Relaxed structures: Si3N4

In Si3N4, one N atom in 16 (site 1 of 4) was replaced by C, O or S. All runs used one cell of 28 atoms, in which the atoms and the lattice relaxed.

O substituting for N (site 1 of 4) in Si3N4 (P31c), 1 in 16, spin-polarized, relaxed in PBE (VASP):
28
Lattice="0.0898 0.0418 5.7143 7.8794 0.0377 0.1241 3.9726 6.8001 0.1122" pbc="T T T"
N 7.912 4.557 0.995
Si 9.275 3.527 1.25
Si 6.299 3.916 1.267
Si 8.157 6.26 1.312
N 6.508 2.183 1.431
N 6.491 6.801 1.482
N 10.581 4.67 1.584
O 8.884 2.48 2.498
Si 7.462 1.691 2.808
N 5.733 4.521 2.827
Si 5.665 6.275 2.939
N 8.989 6.503 2.874
Si 10.542 5.673 3.033
N 11.861 6.822 3.022
N 4.126 2.316 3.83
Si 4.24 0.598 4.062
Si 2.564 3.035 4.11
Si 5.445 3.397 4.132
N 2.548 0.118 4.215
N 6.742 2.217 4.295
N 2.904 4.737 4.368
N 5.087 0.328 5.596
N 1.886 2.406 5.602
Si 1.757 0.668 5.689
Si 6.609 1.212 5.731
N 5.269 4.253 5.671
N 7.982 0.129 5.821
Si 3.776 5.167 5.801
